Relaxed structures: HfTiS2Se2

In a sheet of HfTiS2Se2, every Ti atom was replaced by V or Sn. Each began in the structure of HfTiS2Se2, and the atoms and the in-plane lattice relaxed within its symmetry.

A sheet of HfTiS2Se2, relaxed in PBEsol (VASP):
6
Lattice="0 -6.1216 0 3.5365 0 0 0 0 15.9818" pbc="T T F"
S 1.768 -5.174 6.533
S 0 -1.969 6.472
Hf 1.768 -3.059 7.849
Ti 0 -6.116 7.887
Se 0 -4.134 9.507
Se 1.768 -0.972 9.478

A sheet of HfSnS2Se2, held on the lattice of HfTiS2Se2, relaxed in PBEsol (VASP):
6
Lattice="0 -6.1069 0 3.5356 0 0 0 0 15.9818" pbc="T T F"
S 1.768 -5.15 6.426
S 0 -2.016 6.366
Hf 1.768 -3.059 7.735
Sn 0 -6.082 8.038
Se 0 -3.936 9.547
Se 1.768 -1.132 9.613
